Relaxed structures: BaZrO3

The amount of Cr in BaZrO3 was varied, by putting it in place of one Zr atom in cells of 40 and 20 atoms. In each cell the atoms and the lattice relaxed.

Cr substituting for Zr in BaZrO3 (Pm-3m), 12.5% Cr, spin-polarized, relaxed in r2SCAN:
{"group": "Pm-3m", "cell": {"a": 8.343}, "sites": [["Ba", "8g", 0.2461, 0.2461, 0.2461], ["Cr", "1a", 0, 0, 0], ["O", "6e", 0, 0, 0.2389], ["O", "6f", 0.2491, 0.5, 0.5], ["O", "12h", 0, 0.2487, 0.5], ["Zr", "1b", 0.5, 0.5, 0.5], ["Zr", "3c", 0, 0.5, 0.5], ["Zr", "3d", 0, 0, 0.5]]}

Cr substituting for Zr in BaZrO3 (Pm-3m), 12.5% Cr, spin-polarized, relaxed in PBEsol:
{"group": "Pm-3m", "cell": {"a": 8.291}, "sites": [["Ba", "8g", 0.2461, 0.2461, 0.2461], ["Cr", "1a", 0, 0, 0], ["O", "6e", 0, 0, 0.2384], ["O", "6f", 0.2491, 0.5, 0.5], ["O", "12h", 0, 0.2488, 0.5], ["Zr", "1b", 0.5, 0.5, 0.5], ["Zr", "3c", 0, 0.5, 0.5], ["Zr", "3d", 0, 0, 0.5]]}

Cr substituting for Zr in BaZrO3 (Pm-3m), 12.5% Cr, spin-polarized, relaxed in r2SCAN+rVV10:
{"group": "Pm-3m", "cell": {"a": 8.319}, "sites": [["Ba", "8g", 0.2462, 0.2462, 0.2462], ["Cr", "1a", 0, 0, 0], ["O", "6e", 0, 0, 0.2388], ["O", "6f", 0.2491, 0.5, 0.5], ["O", "12h", 0, 0.2487, 0.5], ["Zr", "1b", 0.5, 0.5, 0.5], ["Zr", "3c", 0, 0.5, 0.5], ["Zr", "3d", 0, 0, 0.5]]}

Cr substituting for Zr in BaZrO3 (Pm-3m), 25% Cr, spin-polarized, relaxed in r2SCAN:
{"group": "Im-3m", "cell": {"a": 8.269}, "sites": [["Ba", "8c", 0.25, 0.25, 0.25], ["Cr", "2a", 0, 0, 0], ["O", "12d", 0, 0.25, 0.5], ["O", "12e", 0, 0, 0.2399], ["Zr", "6b", 0, 0, 0.5]]}

Cr substituting for Zr in BaZrO3 (Pm-3m), 25% Cr, spin-polarized, relaxed in PBEsol:
{"group": "Im-3m", "cell": {"a": 8.214}, "sites": [["Ba", "8c", 0.25, 0.25, 0.25], ["Cr", "2a", 0, 0, 0], ["O", "12d", 0, 0.25, 0.5], ["O", "12e", 0, 0, 0.2393], ["Zr", "6b", 0, 0, 0.5]]}

Cr substituting for Zr in BaZrO3 (Pm-3m), 25% Cr, spin-polarized, relaxed in r2SCAN+rVV10:
{"group": "Im-3m", "cell": {"a": 8.245}, "sites": [["Ba", "8c", 0.25, 0.25, 0.25], ["Cr", "2a", 0, 0, 0], ["O", "12d", 0, 0.25, 0.5], ["O", "12e", 0, 0, 0.2398], ["Zr", "6b", 0, 0, 0.5]]}
